Crystal record: NbRuCN (P3m1)

This crystal was built from NbMoCN (P3m1; itself made from MoN by substitution) by replacing Mo by Ru.

PBE: plane-wave DFT (Quantum ESPRESSO), gave the structure
MACE-MPA-0: machine-learned potential, relaxed for itself

Computing times, on virtual CPUs of a shared server
Method | k-points | One run
PBE (Quantum ESPRESSO) | 14×14×6 | 51 s on 2 CPUs
rSCAN (VASP) | 14×14×6 | not given
MACE-MPA-0 | n/a | under 1 s on 1 CPU
One run is the wall time to compute the 4-atom cell from scratch, at fixed geometry with those k-points, plus any analysis of its bands, orbitals and charges, which differs between methods.

The formation energy's elemental references include diamond-cubic C. The plasma energy is the unscreened one, from the bands' slopes on the Fermi surface, which was sampled on a fine grid of its own, and not on the k-mesh. It is not the plasmon's energy, which is shifted by transitions between bands. Among metals that have been measured, Drude fits to optical data mostly come within 10% of such values for simple and noble metals. They are up to about 40% lower for transition metals and their compounds, and lower still for strongly correlated ones. The mean over directions is a root mean square, and can be far from the value in any one direction: here the values in the basal plane and along c differ by a factor of up to 1.6. The product ρλ of resistivity and mean free path follows from the Fermi surface alone, which was sampled on a fine grid of its own, and not on the k-mesh. It assumes one mean free path λ for all electrons, and gives neither ρ nor λ by itself. The smaller it is, the less resistivity a thin film's or wire's surfaces add. As a guide to real films it is rough: among metals that have been measured, fits to resistivity against thickness match it for some, and are larger for most, at times tenfold. The mean over directions is a harmonic one, and can be far from the value in any one direction: here the values in the basal plane and along c differ by a factor of up to 2.5.

The crystal is trigonal (P3m1). Its primitive cell in fractional coordinates:
a, b, c = 2.96, 2.96, 5.681 Å; α, β, γ = 90°, 90°, 120°
C 0 0 0.2297
N 0.6667 0.3333 0.7316
Nb 0.3333 0.6667 0.5136
Ru 0.3333 0.6667 0.0252

At 0 K, MACE-MPA-0 finds it unstable against strain.

Property | Method and value
Formation energy (eV/atom) | PBE gives −0.115, MACE-MPA-0 gives −0.128
Volume per atom (Å³) | PBE gives 10.78, MACE-MPA-0 gives 11.05
Drude plasma energy (mean over directions), in eV | PBE gives 4.21
Resistivity times mean free path, ρλ (mean over directions), in 10⁻¹⁶ Ω m² | PBE gives 9.2

It has no band gap in PBE, and the states at the Fermi level are mainly Ru d and Nb d.